PbZn2HgSe2Te2 (Cm)

PbZn2HgSe2Te2 was derived from PbCd3Se2Te2 (Cm; itself made from CdSe by substitution) by replacing 66.7% of the Cd by Zn in an ordered pattern, then replacing Cd by Hg.

Method
We optimised the atoms and lattice with plane-wave PBEsol in our DFT code, keeping the symmetry. For comparison we relaxed it with the hybrid HSE06 (our DFT code) and the machine-learned potential PET-OMat-S.

Computing times, on virtual CPUs of a shared AMD EPYC server
Method | k-points | One run
PBEsol (our DFT code) | 7×5×7 | 2.6 min on 1 CPU
r2SCAN (our DFT code) | 7×5×7 | 2 min on 1 CPU
v2-sregTM (VASP) | 7×5×7 | not given
B1WC (VASP) | 4×3×4 | not given
HSE06 (our DFT code) | 4×3×4 | 82 s on 2 CPUs
HSE06 (VASP) | 4×3×4 | not given
PET-OMat-S | n/a | under 1 s on 1 CPU
One run is the wall time to compute the 8-atom cell from scratch, at fixed geometry with those k-points, plus any analysis of its bands, orbitals and charges, which differs between methods. Semilocal runs correct the energies, forces and stresses of HSE06 (our DFT code) for a coarse k-mesh, and a single run's time leaves them out.

An atom moved by 0.9 Å as the cell relaxed, so its bonds may not be those that it was built with. Spin-orbit coupling is left out of the properties listed below, though the crystal holds Hg, Pb and Te. The HSE06 k-mesh is coarse, which can put its gap about 0.05 eV off.

Properties
Band gap (eV): PBEsol gives 0.84, HSE06 gives 1.68
Formation energy (eV/atom): PBEsol gives −0.319, HSE06 gives −0.480, PET-OMat-S gives −0.372
Volume per atom (Å³): PBEsol gives 28.74, HSE06 gives 30.37, PET-OMat-S gives 31.10
Bulk modulus (GPa): PBEsol gives 30, PET-OMat-S gives 24

In PBEsol the gap is indirect; the valence edge is mainly Te p and Se p.

Stability
At 0 K, PBEsol finds a vibration that is very soft or unstable, though local-orbital LDA in the program CP2K finds no imaginary vibration at the zone centre.

Structure
The crystal is monoclinic (Cm). Its primitive cell in fractional coordinates:
a, b, c = 4.223, 7.112, 9.656 Å; α, β, γ = 124.65°, 102.63°, 90°
Se 0.9677 0.324 0.9354
Se 0.2047 0.8553 0.4095
Hg 0.8004 0.0516 0.6008
Zn 0.2195 0.5388 0.439
Zn 0.4945 0.1839 0.9889
Te 0.6514 0.2714 0.3029
Te 0.3908 0.724 0.7816
Pb 0.0227 0.8028 0.0453